Relaxed structures: La2Mn2Al2C

In La2Mn2Al2C, the spins of the Mn atoms were started parallel, alternating in sign from one plane of Mn to the next, or absent. Indices refer to the conventional cell of the ordered crystal (C2/m). The atoms, the lattice and the sizes of the moments relaxed in each state.

La2Mn2Al2C (C2/m), spins ferromagnetic, relaxed in PBEsol (GPAW):
{"group": "C2/m", "cell": {"a": 11.253, "b": 4.154, "c": 7.469, "beta": 130.87}, "sites": [["Al", "4i", 0.1594, 0, 0.7183], ["C", "2a", 0, 0, 0], ["La", "4i", 0.0588, 0.5, 0.2852], ["Mn", "4i", 0.192, 0, 0.0794]]}

La2Mn2Al2C (C2/m), spins alternating (010) planes, relaxed in PBEsol (GPAW):
{"group": "C2/m", "cell": {"a": 11.365, "b": 4.105, "c": 7.497, "beta": 130.69}, "sites": [["Al", "4i", 0.1584, 0, 0.7167], ["C", "2a", 0, 0, 0], ["La", "4i", 0.0611, 0.5, 0.2868], ["Mn", "4i", 0.1889, 0, 0.077]]}
